SrCa3Ir2Ag2N2 (Fmmm)

SrCa3Ir2Ag2N2 was modelled from Ca2RhAgN (P4/mmm) by replacing 25% of the Ca by Sr in an ordered pattern, then replacing Rh by Ir.

How was it computed?
Structure relaxed by r2SCAN in our DFT code. Relaxed separately: the hybrid HSE06 (our DFT code), PBEsol (our DFT code) and the machine-learned potential SevenNet-0.

Computing times, on virtual CPUs of a shared AMD EPYC server
Method | k-points | One run
r2SCAN (our DFT code) | 6×6×6 | 69 s on 1 CPU
PBEsol (our DFT code) | 6×6×6 | 49 s on 1 CPU
TPSS (VASP) | 6×6×6 | not given
OFR2 (VASP) | 6×6×6 | not given
HSE06 (our DFT code) | 6×6×6 | 42 s on 8 CPUs
HSE12s (our DFT code) | 6×6×6 | 42 s on 8 CPUs
SevenNet-0 | n/a | under 1 s on 1 CPU
One run is the wall time to compute the 10-atom cell from scratch, at fixed geometry with those k-points, plus any analysis of its bands, orbitals and charges, which differs between methods.

HSE06 tends to make a metal's bands too wide and its moments too large, so a GGA is often nearer to measurement. The density of states is a broadened average over interpolated bands, and can be 20% or more from the value at the Fermi level itself.

What does the calculation predict?
Property | r2SCAN | HSE06 | PBEsol | SevenNet-0
Formation energy (eV/atom) | −0.615 | −0.515 | −0.568 | −0.484
Volume per atom (Å³) | 20.02 | 20.26 | 19.47 | 21.05
Bulk modulus (GPa) | 83 | 80 | 85 | 58
Density of states at E_F (states/eV per atom) | 0.40 | 0.37 | 0.41 | n/a
Shear modulus (GPa) | 43 | 43 | 44 | 23
Debye temperature from elasticity (K) | 305 | 305 | 307 | 223
Highest phonon at Γ (cm⁻¹) | n/a | 869 | 919 | 881

It has no band gap in r2SCAN. It has none in HSE06 or HSE12s either. Local-orbital vdW-DF2 in the program SIESTA disagrees on the formation energy, giving −0.841 eV/atom.

What is known of its stability?
At 0 K, PBEsol finds no imaginary vibration at the zone centre, though SevenNet-0 finds it unstable, with imaginary vibration at the zone centre (down to 38i cm⁻¹).

Where are the atoms?
{"space_group": "Fmmm (No. 69)", "abc_angstrom": [7.533, 10.205, 10.418], "angles": [90, 90, 90], "sites": [["N", "8i", 0, 0, 0.2445], ["Sr", "4b", 0, 0, 0.5], ["Ca", "4a", 0, 0, 0], ["Ca", "8c", 0, 0.25, 0.25], ["Ir", "8d", 0.25, 0, 0.25], ["Ag", "8e", 0.25, 0.25, 0]]}